Computed properties of P2FeGaO6 (R3m)

P2FeGaO6 was built from Sb2FeGaO6 (R3; itself made from BiFeO3 by substitution) by replacing Sb by P.

Method
PBEsol: plane-wave DFT (VASP), gave the structure
PBE+U: local-orbital DFT (SIESTA; U = 4 eV on Fe 3d), at the PBEsol geometry
MACE-MPA-0: machine-learned potential, relaxed for itself

Computing times, on virtual CPUs of a shared server
Method | k-points | One run
PBEsol (VASP) | 6×6×6 | not given
PBE+U (SIESTA) | 6×6×6 | 85 s on 4 CPUs
MACE-MPA-0 | n/a | under 1 s on 1 CPU
One run is the wall time to compute the 10-atom cell from scratch, at fixed geometry with those k-points, plus any analysis of its bands, orbitals and charges, which differs between methods.

A machine-learned potential finds that this structure, once disturbed, distorts and gains at least 15 meV per atom. The formation energy's elemental references include orthorhombic P. In PBEsol, the valence edge lies off the points of symmetry and was only roughly located, which at times puts the hole mass 10% or more off. The spins were started parallel, and another order may lie lower.

Structure
The crystal is trigonal, R3m (No. 160, hexagonal axes), with a = 5.395 Å, c = 15.044 Å. Its sites are O 9b (0.3691, 0.1845, 0.2294), 9b (0.0382, 0.5191, 0.0622); Fe 3a (0, 0, 0.7803); Ga 3a (0, 0, 0.2793); P 3a (0, 0, 0.4554), 3a (0, 0, 0.9564).

Properties
Property | Method and value
Band gap (eV) | PBEsol gives 0.39, PBE+U gives 0.97
Formation energy (eV/atom) | PBEsol gives −1.553
Spin moment per atom (μB) | PBEsol gives 0.50, PBE+U gives 0.50
Volume per atom (Å³) | PBEsol gives 12.64, MACE-MPA-0 gives 13.52
Harmonic-mean electron mass (m_e) | PBEsol gives 2.025, PBE+U gives 1.551
Harmonic-mean hole mass (m_e) | PBEsol gives 2.31

In PBEsol the valence edge is mainly O p and P p; the conduction edge is mainly Fe d.

Stability
At 0 K, MACE-MPA-0 finds a vibration that is very soft or unstable.